Relaxed structures: ScIn2GaN4

Films of ScIn2GaN4 with (010) faces were cut to different thicknesses. Each has the bulk's composition, and bare surfaces. Indices refer to the conventional cell of the ordered crystal (C2/m). On the hexagonal axes of the simpler crystal in which Sc and Ga aren't told apart, (010) is of the type {11-20}. The in-plane lattice was held at the bulk's, and all atoms relaxed.

The (010) surface of ScIn2GaN4 (C2/m), 4.8 Å film, relaxed in r2SCAN:
24
Lattice="5.5441 -0.0007 0 -1.7856 10.4241 0 0 0 16.1907" pbc="T T F"
In 0.903 2.618 6.446
In 2.855 7.805 6.446
Sc 2.772 0 6.611
N 4.718 1.221 6.62
N 2.783 3.888 6.574
N 0.975 6.535 6.574
N -0.96 9.203 6.62
Ga -0.893 5.212 6.667
Ga 0 0 8.095
N 1.895 1.152 8.095
In 3.73 2.582 8.095
N -0.01 4.046 8.095
Sc 1.879 5.212 8.095
N 3.769 6.378 8.095
In 0.028 7.842 8.095
N 1.863 9.271 8.095
Ga -0.893 5.212 9.524
Sc 2.772 0 9.58
N 4.718 1.221 9.571
N 2.783 3.888 9.617
N 0.975 6.535 9.617
N -0.96 9.203 9.571
In 0.903 2.618 9.745
In 2.855 7.805 9.745

The (010) surface of ScIn2GaN4 (C2/m), 4.8 Å film, relaxed in PBEsol:
24
Lattice="5.534 -0.0001 0 -1.7813 10.389 0 0 0 16.1907" pbc="T T F"
In 0.903 2.603 6.45
In 2.85 7.785 6.45
Sc 2.767 0 6.615
N 4.702 1.209 6.614
N 2.777 3.883 6.573
N 0.976 6.506 6.573
N -0.95 9.18 6.614
Ga -0.891 5.195 6.657
Ga 0 0 8.095
N 1.892 1.141 8.095
In 3.723 2.574 8.095
N -0.001 4.032 8.095
Sc 1.876 5.194 8.095
N 3.754 6.357 8.095
In 0.03 7.815 8.095
N 1.86 9.248 8.095
Ga -0.891 5.195 9.534
Sc 2.767 0 9.575
N 4.702 1.209 9.577
N 2.777 3.883 9.618
N 0.976 6.506 9.618
N -0.95 9.18 9.577
In 0.903 2.603 9.741
In 2.85 7.785 9.741

The (010) surface of ScIn2GaN4 (C2/m), 6.4 Å film, relaxed in r2SCAN:
32
Lattice="5.5441 -0.0007 0 -1.7856 10.4241 0 0 0 17.7861" pbc="T T F"
N 4.67 1.407 6.142
N -0.912 9.016 6.142
Sc 2.772 0 6.213
In 1.085 2.795 6.457
In 2.674 7.628 6.457
N 2.957 4.077 6.84
N 0.802 6.347 6.84
Ga 0 0 7.025
Ga -0.893 5.212 7.181
N 1.806 1.084 7.614
N 1.952 9.34 7.614
In 3.863 2.456 7.866
In -0.104 7.967 7.866
N 0.144 3.84 8.109
N 3.614 6.584 8.109
Sc 1.879 5.212 8.309
Sc 2.772 0 9.477
N 4.507 1.372 9.677
N -0.749 9.052 9.677
In 0.789 2.755 9.92
In 2.97 7.669 9.92
N 2.845 4.128 10.172
N 0.913 6.296 10.172
Ga 0 0 10.605
Ga -0.893 5.212 10.761
N 1.695 1.135 10.946
N 2.064 9.289 10.946
In 3.566 2.416 11.329
In 0.192 8.007 11.329
N -0.019 3.804 11.644
Sc 1.879 5.212 11.573
N 3.778 6.619 11.644

The (010) surface of ScIn2GaN4 (C2/m), 6.4 Å film, relaxed in PBEsol:
32
Lattice="5.534 -0.0001 0 -1.7813 10.389 0 0 0 17.7861" pbc="T T F"
N 4.644 1.388 6.169
N -0.891 9.001 6.169
Sc 2.767 0 6.254
In 1.073 2.771 6.458
In 2.679 7.618 6.458
N 2.943 4.064 6.823
N 0.81 6.324 6.823
Ga 0 0 7.09
Ga -0.891 5.195 7.146
N 1.797 1.081 7.656
N 1.956 9.308 7.656
In 3.842 2.461 7.884
In -0.089 7.928 7.884
N 0.143 3.832 8.103
N 3.609 6.557 8.103
Sc 1.876 5.194 8.295
Sc 2.767 0 9.491
N 4.5 1.363 9.683
N -0.747 9.026 9.683
In 0.802 2.734 9.902
In 2.951 7.655 9.902
N 2.846 4.114 10.13
N 0.906 6.275 10.13
Ga 0 0 10.64
Ga -0.891 5.195 10.697
N 1.7 1.13 10.963
N 2.052 9.259 10.963
In 3.57 2.424 11.328
In 0.183 7.965 11.328
Sc 1.876 5.194 11.532
N 0 3.807 11.617
N 3.753 6.582 11.617

The (010) surface of ScIn2GaN4 (C2/m), 8.0 Å film, relaxed in r2SCAN:
40
Lattice="5.5441 -0.0007 0 -1.7856 10.4241 0 0 0 19.3815" pbc="T T F"
In 0.928 2.638 6.454
In 2.83 7.785 6.454
Sc 2.772 0 6.618
N 4.704 1.239 6.599
N 2.866 3.967 6.577
N 0.893 6.456 6.577
N -0.946 9.185 6.599
Ga -0.893 5.212 6.756
Ga 0 0 7.953
N 1.865 1.208 8.025
In 3.745 2.597 8.033
Sc 1.879 5.212 8.032
In 0.014 7.827 8.033
N 1.893 9.216 8.025
N 0.002 4.015 8.096
N 3.757 6.409 8.096
Sc 2.772 0 9.691
N 4.691 1.211 9.691
In 0.944 2.547 9.691
N 2.818 3.919 9.691
Ga -0.893 5.212 9.691
N 0.941 6.504 9.691
In 2.815 7.877 9.691
N -0.933 9.212 9.691
In 3.745 2.597 11.349
N 0.002 4.015 11.285
Sc 1.879 5.212 11.349
N 3.757 6.409 11.285
In 0.014 7.827 11.349
Ga 0 0 11.429
N 1.865 1.208 11.356
N 1.893 9.216 11.356
Ga -0.893 5.212 12.626
Sc 2.772 0 12.764
N 4.704 1.239 12.782
N 2.866 3.967 12.804
N 0.893 6.456 12.804
N -0.946 9.185 12.782
In 0.928 2.638 12.927
In 2.83 7.785 12.927

The (010) surface of ScIn2GaN4 (C2/m), 8.0 Å film, relaxed in PBEsol:
40
Lattice="5.534 -0.0001 0 -1.7813 10.389 0 0 0 19.3815" pbc="T T F"
In 0.929 2.629 6.461
In 2.824 7.76 6.461
Sc 2.767 0 6.627
N 4.692 1.231 6.595
N 2.854 3.956 6.58
N 0.899 6.433 6.58
N -0.94 9.158 6.595
Ga -0.891 5.195 6.743
Ga 0 0 7.96
N 1.864 1.195 8.031
In 3.738 2.588 8.033
Sc 1.876 5.194 8.043
In 0.015 7.8 8.033
N 1.889 9.194 8.031
N 0.002 4.007 8.102
N 3.751 6.382 8.102
Sc 2.767 0 9.691
N 4.683 1.201 9.691
In 0.944 2.533 9.691
N 2.801 3.91 9.691
Ga -0.891 5.195 9.691
N 0.951 6.479 9.691
In 2.809 7.856 9.691
N -0.93 9.188 9.691
In 3.738 2.588 11.349
N 0.002 4.007 11.279
Sc 1.876 5.194 11.339
N 3.751 6.382 11.279
In 0.015 7.8 11.349
Ga 0 0 11.421
N 1.864 1.195 11.35
N 1.889 9.194 11.35
Ga -0.891 5.195 12.638
Sc 2.767 0 12.754
N 4.692 1.231 12.787
N 2.854 3.956 12.801
N 0.899 6.433 12.801
N -0.94 9.158 12.787
In 0.929 2.629 12.92
In 2.824 7.76 12.92
